Crystal record: Ni5SbTe2 (I4/mmm)

This crystal was modelled from Ni5AsTe2 (I4/mmm) by replacing As by Sb.

Structure relaxed by r2SCAN+rVV10 in a DFT program. Also run on that structure: the hybrid HSE06 and the hybrid HISS. Relaxed separately: rVV10.

Computing times, on virtual CPUs of a shared AMD EPYC server
Method | k-points | One run
r2SCAN+rVV10 | 9×9×9 | 93 s on 1 CPU
rVV10 | 9×9×9 | 63 s on 1 CPU
r2SCAN | 9×9×9 | 53 s on 1 CPU
HISS | 7×7×7 | 84 s on 8 CPUs
HSE06 | 7×7×7 | 77 s on 8 CPUs
PBEsol+DMFT (w2dynamics) | 10×10×10 | not given
One run is the wall time to compute the 8-atom cell from scratch, at fixed geometry with those k-points, plus any analysis of its bands, orbitals and charges, which differs between methods. DMFT's k-points and times are for primitive cells, which can have fewer atoms, and one run covers its bands and all the iterations of its loop.

The properties listed below are for a state with no moment on Ni. HSE06 tends to make a metal's bands too wide and its moments too large, so a GGA is often nearer to measurement. HISS tends to make a metal's bands too wide and its moments too large, so a GGA is often nearer to measurement. HISS is a doubly range-separated hybrid on PBE, with exact exchange only at middle range. The density of states is a broadened average over interpolated bands, and can be 20% or more from the value at the Fermi level itself.

The crystal is tetragonal (I4/mmm). Its primitive cell in extended XYZ format, in Å:
8
Lattice="0 -3.7726 0 -3.7726 0 0 1.8863 -1.8863 -9.497" pbc="T T T"
Ni 0 0 0
Ni -1.886 -3.773 -7.756
Ni 0 -1.886 -1.741
Ni 0 -1.886 -7.756
Ni -1.886 -3.773 -1.741
Sb -1.886 -1.886 0
Te -1.886 -1.886 -6.138
Te 0 -3.773 -3.359

Formation energy (eV/atom): r2SCAN+rVV10 gives −0.192, rVV10 gives −0.132
Volume per atom (Å³): r2SCAN+rVV10 gives 16.90, rVV10 gives 17.80
Bulk modulus (GPa): rVV10 gives 50
Density of states at E_F (states/eV per atom): r2SCAN+rVV10 gives 0.65, HSE06 gives 0.38, rVV10 gives 0.77, HISS gives 0.34
Shear modulus (GPa): rVV10 gives 26
Highest phonon at Γ (cm⁻¹): r2SCAN+rVV10 gives 267, rVV10 gives 243

It has no band gap in r2SCAN+rVV10, and the states at the Fermi level are mainly Ni d. It has none in HISS or HSE06 either. Dynamical mean-field theory (PBEsol+DMFT in w2dynamics; U = 8.5 eV and J = 0.93 eV on Ni d; a static U of 2 eV on Sb p and 2 eV on Te p) describes the paramagnet at 600 K. Such results depend on U and J, and some true Mott insulators stay metals. The paramagnet is a Fermi liquid. It has a mass enhancement of 1.4 and no large unscreened d moment.

At 0 K, r2SCAN+rVV10 finds no imaginary vibration at the zone centre.